Relaxed structures: In2Al4P5Sb

In In2Al4P5Sb, every Sb atom was replaced by As or Bi. Each began in the structure of In2Al4P5Sb, and the atoms and the lattice relaxed within its symmetry.

In2Al4P5As (P3m1), relaxed in r2SCAN (our DFT code):
{"group": "P3m1", "cell": {"a": 3.995, "c": 19.617}, "sites": [["Al", "1a", 0, 0, 0.5105], ["Al", "1a", 0, 0, 0.9868], ["Al", "1b", "1/3", "2/3", 0.669], ["Al", "1c", "2/3", "1/3", 0.8279], ["As", "1b", "1/3", "2/3", 0.0287], ["In", "1b", "1/3", "2/3", 0.1629], ["In", "1c", "2/3", "1/3", 0.3413], ["P", "1a", 0, 0, 0.3904], ["P", "1a", 0, 0, 0.8657], ["P", "1b", "1/3", "2/3", 0.548], ["P", "1c", "2/3", "1/3", 0.212], ["P", "1c", "2/3", "1/3", 0.7069]]}

In2Al4P5As (P3m1), relaxed in PBEsol (VASP):
{"group": "P3m1", "cell": {"a": 3.988, "c": 19.558}, "sites": [["Al", "1a", 0, 0, 0.5104], ["Al", "1a", 0, 0, 0.9868], ["Al", "1b", "1/3", "2/3", 0.669], ["Al", "1c", "2/3", "1/3", 0.8279], ["As", "1b", "1/3", "2/3", 0.0292], ["In", "1b", "1/3", "2/3", 0.1634], ["In", "1c", "2/3", "1/3", 0.3413], ["P", "1a", 0, 0, 0.39], ["P", "1a", 0, 0, 0.8655], ["P", "1b", "1/3", "2/3", 0.5477], ["P", "1c", "2/3", "1/3", 0.2122], ["P", "1c", "2/3", "1/3", 0.7066]]}

In2Al4P5Bi (P3m1), relaxed in PBEsol (VASP):
{"group": "P3m1", "cell": {"a": 4.054, "c": 19.972}, "sites": [["Al", "1a", 0, 0, 0.5128], ["Al", "1a", 0, 0, 0.9727], ["Al", "1b", "1/3", "2/3", 0.6661], ["Al", "1c", "2/3", "1/3", 0.8196], ["Bi", "1b", "1/3", "2/3", 0.0331], ["In", "1b", "1/3", "2/3", 0.1767], ["In", "1c", "2/3", "1/3", 0.3494], ["P", "1a", 0, 0, 0.3946], ["P", "1a", 0, 0, 0.8546], ["P", "1b", "1/3", "2/3", 0.5473], ["P", "1c", "2/3", "1/3", 0.2221], ["P", "1c", "2/3", "1/3", 0.701]]}

In2Al4P5As (P3m1), held on the lattice of In2Al4P5Sb, relaxed in r2SCAN (our DFT code):
{"group": "P3m1", "cell": {"a": 4.053, "c": 19.897}, "sites": [["Al", "1a", 0, 0, 0.5101], ["Al", "1a", 0, 0, 0.9868], ["Al", "1b", "1/3", "2/3", 0.6688], ["Al", "1c", "2/3", "1/3", 0.8278], ["As", "1b", "1/3", "2/3", 0.0288], ["In", "1b", "1/3", "2/3", 0.1634], ["In", "1c", "2/3", "1/3", 0.3415], ["P", "1a", 0, 0, 0.3901], ["P", "1a", 0, 0, 0.8659], ["P", "1b", "1/3", "2/3", 0.5479], ["P", "1c", "2/3", "1/3", 0.212], ["P", "1c", "2/3", "1/3", 0.7069]]}

In2Al4P5As (P3m1), held on the lattice of In2Al4P5Sb, relaxed in PBEsol (VASP):
{"group": "P3m1", "cell": {"a": 4.043, "c": 19.831}, "sites": [["Al", "1a", 0, 0, 0.51], ["Al", "1a", 0, 0, 0.9869], ["Al", "1b", "1/3", "2/3", 0.6688], ["Al", "1c", "2/3", "1/3", 0.8278], ["As", "1b", "1/3", "2/3", 0.0294], ["In", "1b", "1/3", "2/3", 0.1638], ["In", "1c", "2/3", "1/3", 0.3415], ["P", "1a", 0, 0, 0.3897], ["P", "1a", 0, 0, 0.8657], ["P", "1b", "1/3", "2/3", 0.5476], ["P", "1c", "2/3", "1/3", 0.2121], ["P", "1c", "2/3", "1/3", 0.7067]]}
